Relaxed structures: Ag4CuNiSn2

Biaxial strain was applied to Ag4CuNiSn2 in the (100) plane. Positive strain is tensile. Indices refer to the conventional cell of the ordered crystal (Pm). The atoms and the rest of the lattice relaxed, so that the only stress is the imposed one.

Ag4CuNiSn2 (Pm), relaxed in PBE (VASP):
{"group": "Pm", "cell": {"a": 5.247, "b": 4.609, "c": 5.828, "beta": 92.87}, "sites": [["Ag", "1a", 0.1342, 0, 0.7297], ["Ag", "1a", 0.1686, 0, 0.2498], ["Ag", "1b", 0.3162, 0.5, 0.9995], ["Ag", "1b", 0.841, 0.5, 0.2644], ["Cu", "1b", 0.8432, 0.5, 0.744], ["Ni", "1a", 0.6456, 0, 0.5182], ["Sn", "1a", 0.6731, 0, 0.9827], ["Sn", "1b", 0.3781, 0.5, 0.5117]]}

Ag4CuNiSn2 (Pm), +0.8% biaxial strain in the (100) plane, relaxed in PBE (VASP):
{"group": "Pm", "cell": {"a": 5.188, "b": 4.645, "c": 5.874, "beta": 92.55}, "sites": [["Ag", "1a", 0.1377, 0, 0.7312], ["Ag", "1a", 0.1682, 0, 0.2518], ["Ag", "1b", 0.3164, 0.5, 0.0004], ["Ag", "1b", 0.8389, 0.5, 0.2617], ["Cu", "1b", 0.845, 0.5, 0.7395], ["Ni", "1a", 0.6451, 0, 0.5214], ["Sn", "1a", 0.6739, 0, 0.9818], ["Sn", "1b", 0.3747, 0.5, 0.5122]]}

Ag4CuNiSn2 (Pm), +1.6% biaxial strain in the (100) plane, relaxed in PBE (VASP):
{"group": "Pm", "cell": {"a": 5.135, "b": 4.682, "c": 5.921, "beta": 92.37}, "sites": [["Ag", "1a", 0.1401, 0, 0.7316], ["Ag", "1a", 0.1685, 0, 0.2528], ["Ag", "1b", 0.3166, 0.5, 0.0006], ["Ag", "1b", 0.8377, 0.5, 0.2603], ["Cu", "1b", 0.846, 0.5, 0.7367], ["Ni", "1a", 0.6448, 0, 0.5241], ["Sn", "1a", 0.6746, 0, 0.9813], ["Sn", "1b", 0.3718, 0.5, 0.5125]]}

Ag4CuNiSn2 (Pm), +2.4% biaxial strain in the (100) plane, relaxed in PBE (VASP):
{"group": "Pm", "cell": {"a": 5.089, "b": 4.719, "c": 5.968, "beta": 92.32}, "sites": [["Ag", "1a", 0.1417, 0, 0.7318], ["Ag", "1a", 0.169, 0, 0.2537], ["Ag", "1b", 0.3166, 0.5, 0.0006], ["Ag", "1b", 0.8367, 0.5, 0.2593], ["Cu", "1b", 0.8473, 0.5, 0.7344], ["Ni", "1a", 0.6443, 0, 0.5265], ["Sn", "1a", 0.675, 0, 0.9808], ["Sn", "1b", 0.3694, 0.5, 0.5129]]}

Ag4CuNiSn2 (Pm), +2.4% biaxial strain in the (100) plane, other dimensions held, relaxed in PBE (VASP):
{"group": "Pm", "cell": {"a": 5.247, "b": 4.719, "c": 5.967, "beta": 92.94}, "sites": [["Ag", "1a", 0.1368, 0, 0.7287], ["Ag", "1a", 0.1707, 0, 0.2512], ["Ag", "1b", 0.3124, 0.5, 0.001], ["Ag", "1b", 0.8384, 0.5, 0.2598], ["Cu", "1b", 0.8486, 0.5, 0.7343], ["Ni", "1a", 0.6398, 0, 0.5312], ["Sn", "1a", 0.6758, 0, 0.9805], ["Sn", "1b", 0.3774, 0.5, 0.5134]]}
